Relaxed structures: Ga5AsSb4

Biaxial strain was applied to Ga5AsSb4 in the (10-10) plane. Positive strain is tensile. Indices refer to the conventional cell of the ordered crystal (R3m). On the cubic axes of the simpler crystal in which As and Sb aren't told apart, (10-10) is of the type {211}. The atoms and the rest of the lattice relaxed, so that the only stress is the imposed one.

Ga5AsSb4 (R3m), -1% biaxial strain in the (10-10) plane, relaxed in PBEsol (VASP):
{"group": "Cm", "cell": {"a": 7.436, "b": 4.221, "c": 17.403, "beta": 98.47}, "sites": [["As", "2a", 0.1489, 0, 0.4495], ["Ga", "2a", 0.0009, 0, 0.0001], ["Ga", "2a", 0.0993, 0.5, 0.7957], ["Ga", "2a", 0.1979, 0, 0.5914], ["Ga", "2a", 0.303, 0.5, 0.4094], ["Ga", "2a", 0.4027, 0, 0.2045], ["Sb", "2a", 0.047, 0.5, 0.6435], ["Sb", "2a", 0.2518, 0.5, 0.2562], ["Sb", "2a", 0.35, 0, 0.052], ["Sb", "2a", 0.4484, 0.5, 0.8477]]}

Ga5AsSb4 (R3m), +1% biaxial strain in the (10-10) plane, relaxed in PBEsol (VASP):
{"group": "Cm", "cell": {"a": 7.338, "b": 4.306, "c": 17.719, "beta": 97.66}, "sites": [["As", "2a", 0.1509, 0, 0.4503], ["Ga", "2a", 0.0976, 0.5, 0.7952], ["Ga", "2a", 0.1963, 0, 0.591], ["Ga", "2a", 0.3031, 0.5, 0.4089], ["Ga", "2a", 0.4003, 0, 0.2039], ["Ga", "2a", 0.499, 0.5, 0.9996], ["Sb", "2a", 0.0488, 0.5, 0.644], ["Sb", "2a", 0.2525, 0.5, 0.2565], ["Sb", "2a", 0.3514, 0, 0.0524], ["Sb", "2a", 0.4501, 0.5, 0.8482]]}

Ga5AsSb4 (R3m), +2% biaxial strain in the (10-10) plane, relaxed in PBEsol (VASP):
{"group": "Cm", "cell": {"a": 7.294, "b": 4.349, "c": 17.878, "beta": 97.27}, "sites": [["As", "2a", 0.1518, 0, 0.4507], ["Ga", "2a", 0.0968, 0.5, 0.795], ["Ga", "2a", 0.1956, 0, 0.5909], ["Ga", "2a", 0.303, 0.5, 0.4087], ["Ga", "2a", 0.3994, 0, 0.2037], ["Ga", "2a", 0.4981, 0.5, 0.9994], ["Sb", "2a", 0.0495, 0.5, 0.6442], ["Sb", "2a", 0.253, 0.5, 0.2566], ["Sb", "2a", 0.352, 0, 0.0525], ["Sb", "2a", 0.4507, 0.5, 0.8483]]}

Ga5AsSb4 (R3m), +2% biaxial strain in the (10-10) plane, other dimensions held, relaxed in PBEsol (VASP):
{"group": "Cm", "cell": {"a": 7.385, "b": 4.349, "c": 17.905, "beta": 97.9}, "sites": [["As", "2a", 0.3491, 0.5, 0.5494], ["Ga", "2a", 0.0011, 0, 0.0004], ["Ga", "2a", 0.1001, 0.5, 0.7962], ["Ga", "2a", 0.1973, 0, 0.5913], ["Ga", "2a", 0.3039, 0.5, 0.4089], ["Ga", "2a", 0.4027, 0, 0.2048], ["Sb", "2a", 0.0495, 0, 0.1518], ["Sb", "2a", 0.1482, 0.5, 0.9477], ["Sb", "2a", 0.2473, 0, 0.7436], ["Sb", "2a", 0.4508, 0, 0.356]]}
